Crystal record: YNbV5Sn6 (Cmm2)

YNbV5Sn6 was built from YNb6Sn6 (P6/mmm) by replacing 83.3% of the Nb by V in an ordered pattern.

Structure relaxed by r2SCAN in the program VASP. Also run on that structure: PBEsol (GPAW). Relaxed separately: PBE (VASP) and the machine-learned potential PET-OMAD-S.

Computing times, on virtual CPUs of a shared server
Method | k-points | One run
r2SCAN (VASP) | 6×6×3 | not given
r2SCAN (GPAW) | 6×6×3 | 22 min on 8 CPUs
PBE (VASP) | 6×6×3 | not given
PBEsol (GPAW) | 6×6×3 | 5.4 min on 4 CPUs
SCAN (GPAW) | 6×6×3 | 36 min on 8 CPUs
PET-OMAD-S | n/a | under 1 s on 1 CPU
One run is the wall time to compute the 13-atom cell from scratch, at fixed geometry with those k-points, plus any analysis of its bands, orbitals and charges, which differs between methods.

The density of states is a broadened average over interpolated bands, and can be 20% or more from the value at the Fermi level itself.

Property | r2SCAN | PBE | PET-OMAD-S | PBEsol
Formation energy (eV/atom) | −0.266 | −0.234 | −0.298 | n/a
Volume per atom (Å³) | 18.97 | 19.22 | 18.47 | n/a
Bulk modulus (GPa) | n/a | n/a | 123 | n/a
Density of states within 0.4 eV of E_F (states/eV per atom) | 0.55 | 0.66 | n/a | 0.65

It has no band gap in r2SCAN, and the states at the Fermi level are mainly V d.

At 0 K, PET-OMAD-S finds no imaginary vibration in a supercell of 52 atoms. Its r2SCAN energy of mixing from YNb6Sn6 and YV6Sn6 in the P6/mmm structure is +10 meV/atom.

The crystal is orthorhombic (Cmm2). Its primitive cell in POSCAR format:
YNbV5Sn6
1.0
5.5433 -0.0095 0
-2.7799 4.7959 0
0 0 9.2859
Y V Nb Sn
1 5 1 6
Direct
0 0 0.5012
0.5 0 0.2504
0.5 0.5 0.2511
0 0.5 0.2504
0 0.5 0.748
0.5 0 0.748
0.5 0.5 0.7477
0 0 0.1709
0 0 0.8338
0.6695 0.3305 0.0036
0.3305 0.6695 0.0036
0.6698 0.3302 0.4957
0.3302 0.6698 0.4957